Ag2Au2GeSb3 (P4/mmm)

This crystal was derived from Au4GeSb3 (Pm-3m) by replacing 50% of the Au by Ag in an ordered pattern.

Method
The geometry is from r2SCAN (VASP, 500 eV cutoff) under symmetry constraints. Values from PBEsol (VASP) and the machine-learned potential PET-OMat-S follow a separate relaxation.

Computing times, on virtual CPUs of a shared Intel Xeon server
Method | k-points | One run
r2SCAN (VASP) | 7×7×7 | not given
r2SCAN (GPAW) | 7×7×7 | 2.6 min on 8 CPUs
PBEsol (VASP) | 7×7×7 | not given
rMS-RPBEl (VASP) | 7×7×7 | not given
TPSS (VASP) | 7×7×7 | not given
PET-OMat-S | n/a | under 1 s on 1 CPU
One run is the wall time to compute the 8-atom cell from scratch, at fixed geometry with those k-points, plus any analysis of its bands, orbitals and charges, which differs between methods.

A machine-learned potential finds that this structure, once disturbed, distorts and gains at least 75 meV per atom. The density of states is a broadened average over interpolated bands, and can be 20% or more from the value at the Fermi level itself.

Structure
The crystal is tetragonal (P4/mmm). Its primitive cell in extended XYZ format, in Å:
8
Lattice="5.6678 0 0 0 5.642 0 0 0 5.642" pbc="T T T"
Ge 2.834 2.821 2.821
Sb 2.834 0 0
Sb 0 2.821 0
Sb 0 0 2.821
Ag 0 0 0
Ag 0 2.821 2.821
Au 2.834 0 2.821
Au 2.834 2.821 0

Properties
Method | Formation energy (eV/atom) | Volume per atom (Å³) | Density of states within 0.4 eV of E_F (states/eV per atom)
r2SCAN | 0.161 | 22.55 | 0.46
PBEsol | 0.110 | 21.92 | 0.47
PET-OMat-S | 0.131 | 23.16 | n/a

It has no band gap in r2SCAN.

Stability
At 0 K, PET-OMat-S finds almost no stiffness against one strain. In r2SCAN it is unstable against its elements.